Relaxed structures: HfZrTaS6

In HfZrTaS6, every S atom was replaced by Se or Te. Each began in the structure of HfZrTaS6, and the atoms and the lattice relaxed within its symmetry.

HfZrTaS6 (Cm), relaxed in r2SCAN+D3(BJ):
{"group": "Cm", "cell": {"a": 13.288, "b": 3.536, "c": 8.5, "beta": 105.98}, "sites": [["Hf", "2a", 0.3331, 0, 0.664], ["S", "2a", 0.0323, 0, 0.3146], ["S", "2a", 0.1449, 0.5, 0.0369], ["S", "2a", 0.1916, 0.5, 0.6318], ["S", "2a", 0.3009, 0, 0.3549], ["S", "2a", 0.3589, 0, 0.9708], ["S", "2a", 0.4717, 0.5, 0.6915], ["Ta", "2a", 0.1659, 0.5, 0.3325], ["Zr", "2a", 0.0007, 0, 0.003]]}

HfZrTaS6 (Cm), relaxed in rVV10:
{"group": "Cm", "cell": {"a": 13.309, "b": 3.577, "c": 8.547, "beta": 105.4}, "sites": [["Hf", "2a", 0.3331, 0, 0.6643], ["S", "2a", 0.0307, 0, 0.3155], ["S", "2a", 0.1458, 0.5, 0.0353], ["S", "2a", 0.1905, 0.5, 0.633], ["S", "2a", 0.3023, 0, 0.3538], ["S", "2a", 0.3581, 0, 0.9723], ["S", "2a", 0.473, 0.5, 0.6907], ["Ta", "2a", 0.1657, 0.5, 0.3322], ["Zr", "2a", 0.0007, 0, 0.003]]}

HfZrTaS6 (Cm), relaxed in HSE06+D3(BJ):
{"group": "Cm", "cell": {"a": 12.89, "b": 3.485, "c": 8.295, "beta": 104.77}, "sites": [["Hf", "2a", 0.333, 0, 0.6639], ["S", "2a", 0.0288, 0, 0.3179], ["S", "2a", 0.1481, 0.5, 0.0328], ["S", "2a", 0.1877, 0.5, 0.6353], ["S", "2a", 0.3044, 0, 0.3507], ["S", "2a", 0.3557, 0, 0.975], ["S", "2a", 0.4757, 0.5, 0.6888], ["Ta", "2a", 0.1659, 0.5, 0.3322], ["Zr", "2a", 0.0007, 0, 0.0034]]}

HfZrTaSe6 (Cm), relaxed in r2SCAN+D3(BJ):
{"group": "Cm", "cell": {"a": 13.972, "b": 3.658, "c": 8.882, "beta": 107.2}, "sites": [["Hf", "2a", 0.3329, 0, 0.6647], ["Se", "2a", 0.03, 0, 0.3154], ["Se", "2a", 0.1461, 0.5, 0.0336], ["Se", "2a", 0.1901, 0.5, 0.6344], ["Se", "2a", 0.3031, 0, 0.3539], ["Se", "2a", 0.3572, 0, 0.9734], ["Se", "2a", 0.4738, 0.5, 0.6897], ["Ta", "2a", 0.1658, 0.5, 0.3321], ["Zr", "2a", 0.001, 0, 0.0028]]}

HfZrTaSe6 (Cm), relaxed in rVV10:
{"group": "Cm", "cell": {"a": 14.031, "b": 3.703, "c": 8.948, "beta": 106.75}, "sites": [["Hf", "2a", 0.3328, 0, 0.665], ["Se", "2a", 0.0281, 0, 0.3165], ["Se", "2a", 0.1473, 0.5, 0.0315], ["Se", "2a", 0.1887, 0.5, 0.6359], ["Se", "2a", 0.3048, 0, 0.3527], ["Se", "2a", 0.3561, 0, 0.9752], ["Se", "2a", 0.4753, 0.5, 0.6887], ["Ta", "2a", 0.1657, 0.5, 0.3316], ["Zr", "2a", 0.0012, 0, 0.0029]]}

HfZrTaSe6 (Cm), relaxed in HSE06+D3(BJ):
{"group": "Cm", "cell": {"a": 13.495, "b": 3.591, "c": 8.629, "beta": 106.03}, "sites": [["Hf", "2a", 0.3327, 0, 0.6646], ["Se", "2a", 0.0256, 0, 0.3192], ["Se", "2a", 0.15, 0.5, 0.0287], ["Se", "2a", 0.1855, 0.5, 0.6387], ["Se", "2a", 0.3074, 0, 0.3492], ["Se", "2a", 0.3534, 0, 0.9784], ["Se", "2a", 0.4784, 0.5, 0.6861], ["Ta", "2a", 0.1659, 0.5, 0.3321], ["Zr", "2a", 0.0012, 0, 0.003]]}

HfZrTaTe6 (Cm), relaxed in r2SCAN+D3(BJ):
{"group": "Cm", "cell": {"a": 15.142, "b": 3.866, "c": 9.539, "beta": 108.95}, "sites": [["Hf", "2a", 0.1674, 0.5, 0.3344], ["Ta", "2a", 0.3346, 0, 0.669], ["Te", "2a", 0.0237, 0, 0.3118], ["Te", "2a", 0.1447, 0.5, 0.0237], ["Te", "2a", 0.1951, 0.5, 0.6464], ["Te", "2a", 0.3114, 0, 0.3629], ["Te", "2a", 0.3525, 0, 0.9706], ["Te", "2a", 0.4724, 0.5, 0.6844], ["Zr", "2a", 0.4981, 0.5, 0.9967]]}

HfZrTaTe6 (Cm), relaxed in rVV10:
{"group": "Cm", "cell": {"a": 15.233, "b": 3.91, "c": 9.61, "beta": 108.57}, "sites": [["Hf", "2a", 0.1673, 0.5, 0.334], ["Ta", "2a", 0.3351, 0, 0.67], ["Te", "2a", 0.0225, 0, 0.3126], ["Te", "2a", 0.1453, 0.5, 0.022], ["Te", "2a", 0.1939, 0.5, 0.6474], ["Te", "2a", 0.3125, 0, 0.3617], ["Te", "2a", 0.3516, 0, 0.9729], ["Te", "2a", 0.474, 0.5, 0.6833], ["Zr", "2a", 0.4977, 0.5, 0.9962]]}

HfZrTaTe6 (Cm), relaxed in HSE06+D3(BJ):
{"group": "Cm", "cell": {"a": 14.481, "b": 3.76, "c": 9.175, "beta": 107.85}, "sites": [["Hf", "2a", 0.3321, 0, 0.6649], ["Ta", "2a", 0.1656, 0.5, 0.3314], ["Te", "2a", 0.0217, 0, 0.3203], ["Te", "2a", 0.1524, 0.5, 0.023], ["Te", "2a", 0.1828, 0.5, 0.643], ["Te", "2a", 0.3107, 0, 0.3479], ["Te", "2a", 0.3506, 0, 0.9824], ["Te", "2a", 0.4818, 0.5, 0.6834], ["Zr", "2a", 0.0023, 0, 0.0036]]}

HfZrTaSe6 (Cm), held on the lattice of HfZrTaS6, relaxed in r2SCAN+D3(BJ):
{"group": "Cm", "cell": {"a": 13.289, "b": 3.536, "c": 8.499, "beta": 105.97}, "sites": [["Hf", "2a", 0.3323, 0, 0.6646], ["Se", "2a", 0.0232, 0, 0.3208], ["Se", "2a", 0.152, 0.5, 0.0262], ["Se", "2a", 0.1838, 0.5, 0.6417], ["Se", "2a", 0.3101, 0, 0.3482], ["Se", "2a", 0.3511, 0, 0.9799], ["Se", "2a", 0.4799, 0.5, 0.6835], ["Ta", "2a", 0.1661, 0.5, 0.3326], ["Zr", "2a", 0.0014, 0, 0.0025]]}

HfZrTaSe6 (Cm), held on the lattice of HfZrTaS6, relaxed in rVV10:
{"group": "Cm", "cell": {"a": 13.309, "b": 3.577, "c": 8.547, "beta": 105.41}, "sites": [["Hf", "2a", 0.3322, 0, 0.6646], ["Se", "2a", 0.0212, 0, 0.322], ["Se", "2a", 0.1534, 0.5, 0.024], ["Se", "2a", 0.1822, 0.5, 0.6434], ["Se", "2a", 0.3119, 0, 0.3467], ["Se", "2a", 0.35, 0, 0.9815], ["Se", "2a", 0.4814, 0.5, 0.6826], ["Ta", "2a", 0.166, 0.5, 0.3323], ["Zr", "2a", 0.0017, 0, 0.0028]]}

HfZrTaSe6 (Cm), held on the lattice of HfZrTaS6, relaxed in HSE06+D3(BJ):
{"group": "Cm", "cell": {"a": 12.896, "b": 3.485, "c": 8.293, "beta": 104.77}, "sites": [["Hf", "2a", 0.332, 0, 0.6643], ["Se", "2a", 0.0197, 0, 0.3241], ["Se", "2a", 0.1552, 0.5, 0.0222], ["Se", "2a", 0.1799, 0.5, 0.6452], ["Se", "2a", 0.3135, 0, 0.3441], ["Se", "2a", 0.3484, 0, 0.9839], ["Se", "2a", 0.4833, 0.5, 0.6807], ["Ta", "2a", 0.1662, 0.5, 0.3326], ["Zr", "2a", 0.0017, 0, 0.0028]]}
